Relaxed structures: Mg8Al15Ge

A second Ge atom was put on Al sites at different distances from the first, in Ge-doped MgAl2. All runs used one cell of 24 atoms, in which the atoms and the lattice relaxed.

Mg8Al15Ge (C2), relaxed in r2SCAN:
{"group": "C2", "cell": {"a": 5.929, "b": 24.474, "c": 5.924, "beta": 91.68}, "sites": [["Al", "2a", 0, 0.2494, 0], ["Al", "2a", 0, 0.4175, 0], ["Al", "2a", 0, 0.5819, 0], ["Al", "2a", 0, 0.7508, 0], ["Al", "2b", 0, 0.0815, 0.5], ["Al", "2b", 0, 0.7493, 0.5], ["Al", "2b", 0, 0.9173, 0.5], ["Al", "4c", 0.2445, 0.6676, 0.7555], ["Al", "4c", 0.2454, 0.8333, 0.7548], ["Al", "4c", 0.2495, 0.4998, 0.7497], ["Al", "4c", 0.2496, 0.5005, 0.2499], ["Ge", "2b", 0, 0.2498, 0.5], ["Mg", "2a", 0, 0.0818, 0], ["Mg", "2a", 0, 0.9184, 0], ["Mg", "2b", 0, 0.4186, 0.5], ["Mg", "2b", 0, 0.5821, 0.5], ["Mg", "4c", 0.2453, 0.1688, 0.7456], ["Mg", "4c", 0.2456, 0.3308, 0.7454]]}

Mg8Al15Ge (C2), relaxed in PBEsol:
{"group": "C2", "cell": {"a": 5.962, "b": 24.399, "c": 5.953, "beta": 91.79}, "sites": [["Al", "2a", 0, 0.2495, 0], ["Al", "2a", 0, 0.4175, 0], ["Al", "2a", 0, 0.5818, 0], ["Al", "2a", 0, 0.7508, 0], ["Al", "2b", 0, 0.0816, 0.5], ["Al", "2b", 0, 0.7494, 0.5], ["Al", "2b", 0, 0.9172, 0.5], ["Al", "4c", 0.2458, 0.6678, 0.7543], ["Al", "4c", 0.2461, 0.833, 0.754], ["Al", "4c", 0.2496, 0.4997, 0.7496], ["Al", "4c", 0.2497, 0.5005, 0.2502], ["Ge", "2b", 0, 0.2499, 0.5], ["Mg", "2a", 0, 0.0819, 0], ["Mg", "2a", 0, 0.9183, 0], ["Mg", "2b", 0, 0.4184, 0.5], ["Mg", "2b", 0, 0.5822, 0.5], ["Mg", "4c", 0.2461, 0.3309, 0.746], ["Mg", "4c", 0.2461, 0.1688, 0.7464]]}

Mg4Al7Ge (C2), close pair, relaxed in r2SCAN:
{"group": "C2", "cell": {"a": 5.933, "b": 24.641, "c": 5.894, "beta": 90.01}, "sites": [["Al", "2a", 0, 0.2493, 0], ["Al", "2a", 0, 0.4178, 0], ["Al", "2a", 0, 0.5822, 0], ["Al", "2a", 0, 0.7507, 0], ["Al", "2b", 0, 0.0819, 0.5], ["Al", "2b", 0, 0.9181, 0.5], ["Al", "4c", 0.2483, 0.666, 0.76], ["Al", "4c", 0.2483, 0.334, 0.2401], ["Al", "4c", 0.2488, 0.5002, 0.25], ["Al", "4c", 0.2488, 0.4998, 0.75], ["Ge", "2b", 0, 0.2498, 0.5], ["Ge", "2b", 0, 0.7502, 0.5], ["Mg", "2a", 0, 0.0815, 0], ["Mg", "2a", 0, 0.9185, 0], ["Mg", "2b", 0, 0.4182, 0.5], ["Mg", "2b", 0, 0.5818, 0.5], ["Mg", "4c", 0.2493, 0.1693, 0.7412], ["Mg", "4c", 0.2493, 0.8307, 0.2588]]}

Mg4Al7Ge (C2), close pair, relaxed in PBEsol:
{"group": "C2", "cell": {"a": 5.942, "b": 24.671, "c": 5.914, "beta": 90.02}, "sites": [["Al", "2a", 0, 0.2494, 0], ["Al", "2a", 0, 0.418, 0], ["Al", "2a", 0, 0.582, 0], ["Al", "2a", 0, 0.7506, 0], ["Al", "2b", 0, 0.0822, 0.5], ["Al", "2b", 0, 0.9178, 0.5], ["Al", "4c", 0.2489, 0.3334, 0.2421], ["Al", "4c", 0.2491, 0.6666, 0.7578], ["Al", "4c", 0.2492, 0.4999, 0.75], ["Al", "4c", 0.2492, 0.5001, 0.25], ["Ge", "2b", 0, 0.2496, 0.5], ["Ge", "2b", 0, 0.7503, 0.5], ["Mg", "2a", 0, 0.0818, 0], ["Mg", "2a", 0, 0.9182, 0], ["Mg", "2b", 0, 0.4179, 0.5], ["Mg", "2b", 0, 0.5821, 0.5], ["Mg", "4c", 0.2499, 0.8309, 0.2573], ["Mg", "4c", 0.25, 0.6691, 0.2572]]}

Mg4Al7Ge (C2), middle pair, relaxed in r2SCAN:
{"group": "C2", "cell": {"a": 5.921, "b": 24.565, "c": 5.923, "beta": 92.12}, "sites": [["Al", "2a", 0, 0.2495, 0], ["Al", "2a", 0, 0.4178, 0], ["Al", "2a", 0, 0.5812, 0], ["Al", "2b", 0, 0.0812, 0.5], ["Al", "2b", 0, 0.7495, 0.5], ["Al", "2b", 0, 0.9179, 0.5], ["Al", "4c", 0.2499, 0.335, 0.2499], ["Al", "4c", 0.2499, 0.4999, 0.7501], ["Al", "4c", 0.25, 0.5004, 0.25], ["Al", "4c", 0.25, 0.1662, 0.25], ["Ge", "2a", 0, 0.75, 0], ["Ge", "2b", 0, 0.25, 0.5], ["Mg", "2a", 0, 0.0816, 0], ["Mg", "2a", 0, 0.9189, 0], ["Mg", "2b", 0, 0.4189, 0.5], ["Mg", "2b", 0, 0.5816, 0.5], ["Mg", "4c", 0.2499, 0.8309, 0.2501], ["Mg", "4c", 0.25, 0.6685, 0.25]]}

Mg4Al7Ge (C2), middle pair, relaxed in PBEsol:
{"group": "C2", "cell": {"a": 5.943, "b": 24.546, "c": 5.943, "beta": 91.96}, "sites": [["Al", "2a", 0, 0.2496, 0], ["Al", "2a", 0, 0.4177, 0], ["Al", "2a", 0, 0.5813, 0], ["Al", "2b", 0, 0.0813, 0.5], ["Al", "2b", 0, 0.7496, 0.5], ["Al", "2b", 0, 0.9177, 0.5], ["Al", "4c", 0.25, 0.8345, 0.7501], ["Al", "4c", 0.25, 0.6667, 0.75], ["Al", "4c", 0.25, 0.4999, 0.75], ["Al", "4c", 0.25, 0.5004, 0.25], ["Ge", "2a", 0, 0.75, 0], ["Ge", "2b", 0, 0.25, 0.5], ["Mg", "2a", 0, 0.0818, 0], ["Mg", "2a", 0, 0.9186, 0], ["Mg", "2b", 0, 0.4186, 0.5], ["Mg", "2b", 0, 0.5818, 0.5], ["Mg", "4c", 0.25, 0.1685, 0.75], ["Mg", "4c", 0.25, 0.331, 0.7499]]}

Mg4Al7Ge (C2), far pair, relaxed in r2SCAN:
{"group": "C2", "cell": {"a": 5.846, "b": 24.987, "c": 5.87, "beta": 90.33}, "sites": [["Al", "2a", 0, 0.2496, 0], ["Al", "2a", 0, 0.4168, 0], ["Al", "2a", 0, 0.5826, 0], ["Al", "2a", 0, 0.7502, 0], ["Al", "2b", 0, 0.0821, 0.5], ["Al", "2b", 0, 0.7495, 0.5], ["Al", "4c", 0.2454, 0.501, 0.7533], ["Al", "4c", 0.2462, 0.6677, 0.7539], ["Al", "4c", 0.2471, 0.3317, 0.2371], ["Al", "4c", 0.2499, 0.5012, 0.2506], ["Ge", "2b", 0, 0.2486, 0.5], ["Ge", "2b", 0, 0.9159, 0.5], ["Mg", "2a", 0, 0.0824, 0], ["Mg", "2a", 0, 0.9183, 0], ["Mg", "2b", 0, 0.4182, 0.5], ["Mg", "2b", 0, 0.5827, 0.5], ["Mg", "4c", 0.2469, 0.1688, 0.7469], ["Mg", "4c", 0.2497, 0.8311, 0.26]]}

Mg4Al7Ge (C2), far pair, relaxed in PBEsol:
{"group": "C2", "cell": {"a": 5.862, "b": 25.013, "c": 5.889, "beta": 90.14}, "sites": [["Al", "2a", 0, 0.2497, 0], ["Al", "2a", 0, 0.4168, 0], ["Al", "2a", 0, 0.5827, 0], ["Al", "2a", 0, 0.7502, 0], ["Al", "2b", 0, 0.0825, 0.5], ["Al", "2b", 0, 0.7496, 0.5], ["Al", "4c", 0.2462, 0.5008, 0.7526], ["Al", "4c", 0.2469, 0.3315, 0.2387], ["Al", "4c", 0.2471, 0.668, 0.753], ["Al", "4c", 0.2495, 0.0009, 0.7488], ["Ge", "2b", 0, 0.2488, 0.5], ["Ge", "2b", 0, 0.9163, 0.5], ["Mg", "2a", 0, 0.0825, 0], ["Mg", "2a", 0, 0.918, 0], ["Mg", "2b", 0, 0.4179, 0.5], ["Mg", "2b", 0, 0.5828, 0.5], ["Mg", "4c", 0.2474, 0.1687, 0.7476], ["Mg", "4c", 0.2489, 0.8313, 0.259]]}
